Relaxed structures: Sr2Sc2O5

Films of Sr2Sc2O5 were cut with (001), (010) or (110) faces. Each has the bulk's composition, and bare surfaces. Indices refer to the conventional cell of the ordered crystal (C2/m). The in-plane lattice was held at the bulk's, and all atoms relaxed.

The (001) surface of Sr2Sc2O5 (C2/m), 11.1 Å film, relaxed in HSE06:
18
Lattice="6.1236 0.0136 0 -1.3993 3.8825 0 0 0 23.5265" pbc="T T F"
O 3.943 3.614 6.803
Sr 1.875 2.869 7.346
Sc 0.01 0.003 8.429
O 2.028 0.731 8.65
O 5.398 1.946 8.984
O 3.092 3.308 9.712
Sc 3.807 1.372 10.124
Sr 0.888 2.513 10.61
O 2.267 0.817 11.658
O 4.85 1.748 11.868
Sr 0.106 0.038 12.916
Sc 3.31 1.193 13.403
O 2.625 3.14 13.814
O 1.719 0.62 14.543
O 5.089 1.834 14.876
Sc 0.984 2.548 15.097
Sr 3.843 3.578 16.18
O 1.775 2.833 16.723

The (001) surface of Sr2Sc2O5 (C2/m), 11.1 Å film, relaxed in PBEsol:
18
Lattice="6.0758 0 0 -1.397 3.8761 0 0 0 23.5265" pbc="T T F"
O 3.929 3.606 6.834
Sr 1.867 2.863 7.395
Sc 0.036 0.013 8.465
O 2.051 0.739 8.686
O -0.696 1.939 8.993
O 3.073 3.297 9.716
Sc 3.78 1.362 10.117
Sr 0.887 2.509 10.64
O 2.241 0.808 11.664
O 4.814 1.735 11.863
Sr 0.093 0.034 12.887
Sc 3.276 1.181 13.41
O 2.585 3.122 13.81
O 1.676 0.604 14.534
O 5.004 1.804 14.841
Sc 0.944 2.53 15.061
Sr 3.792 3.557 16.132
O 1.73 2.813 16.692

The (001) surface of Sr2Sc2O5 (C2/m), 11.1 Å film, relaxed in r2SCAN:
18
Lattice="6.106 -0.0046 0 -1.4069 3.9035 0 0 0 23.5265" pbc="T T F"
O 3.954 3.63 6.807
Sr 1.867 2.878 7.357
Sc 0.036 0.013 8.446
O 2.06 0.743 8.67
O -0.702 1.952 8.974
O 3.096 3.321 9.719
Sc 3.799 1.369 10.109
Sr 0.893 2.527 10.636
O 2.254 0.812 11.665
O 4.835 1.743 11.862
Sr 0.09 0.032 12.891
Sc 3.29 1.186 13.418
O 2.586 3.137 13.808
O 1.685 0.607 14.553
O 5.029 1.812 14.857
Sc 0.947 2.547 15.081
Sr 3.815 3.58 16.17
O 1.728 2.828 16.719

The (110) surface of Sr2Sc2O5 (C2/m), 7.7 Å film, relaxed in HSE06:
18
Lattice="6.0956 0.0479 0 -2.3195 5.6676 0 0 0 19.7856" pbc="T T F"
O -1.181 4.698 6.731
Sr 2.466 5.204 6.681
O 2.742 2.976 7.55
Sc 4.665 3.023 7.612
O -0.188 1.375 7.863
Sc 1.495 0.164 8.388
O 1.114 5.639 8.541
O -1.11 3.86 9.377
Sr 1.418 3.465 9.55
Sr 4.714 1.198 10.236
O 1.146 0.755 10.409
O 2.698 4.692 11.245
Sc -1.459 4.451 11.398
O 0.224 3.24 11.923
Sc 1.466 1.64 12.174
O 3.389 1.687 12.235
Sr 1.346 5.127 13.105
O -1.103 5.585 13.055

The (110) surface of Sr2Sc2O5 (C2/m), 7.7 Å film, relaxed in PBEsol:
18
Lattice="6.0706 0 0 -2.354 5.6013 0 0 0 19.7856" pbc="T T F"
O -1.227 4.633 6.737
Sr 2.423 5.088 6.688
O 2.67 2.862 7.564
Sc 4.598 2.918 7.627
O -0.185 1.357 7.877
Sc 1.506 0.17 8.381
O 1.09 5.545 8.538
O -1.153 3.806 9.38
Sr 1.361 3.393 9.547
Sr 4.71 1.153 10.238
O 1.153 0.74 10.405
O 2.627 4.602 11.248
Sc -1.506 4.376 11.404
O 0.185 3.189 11.908
Sc 1.472 1.628 12.159
O 3.401 1.684 12.221
O -1.127 5.515 13.049
Sr 1.293 5.059 13.097

The (110) surface of Sr2Sc2O5 (C2/m), 7.7 Å film, relaxed in r2SCAN:
18
Lattice="6.1018 0.0097 0 -2.3571 5.6327 0 0 0 19.7856" pbc="T T F"
O -1.216 4.658 6.72
Sr 2.434 5.12 6.664
O 2.699 2.866 7.545
Sc 4.633 2.946 7.613
O -0.187 1.366 7.865
Sc 1.514 0.176 8.372
O 1.097 5.574 8.53
O -1.162 3.823 9.381
Sr 1.381 3.411 9.549
Sr 4.728 1.174 10.237
O 1.169 0.752 10.405
O 2.655 4.643 11.255
Sc -1.507 4.399 11.414
O 0.195 3.209 11.921
Sc 1.476 1.639 12.173
O 3.41 1.718 12.24
Sr 1.318 5.097 13.122
O -1.134 5.549 13.066
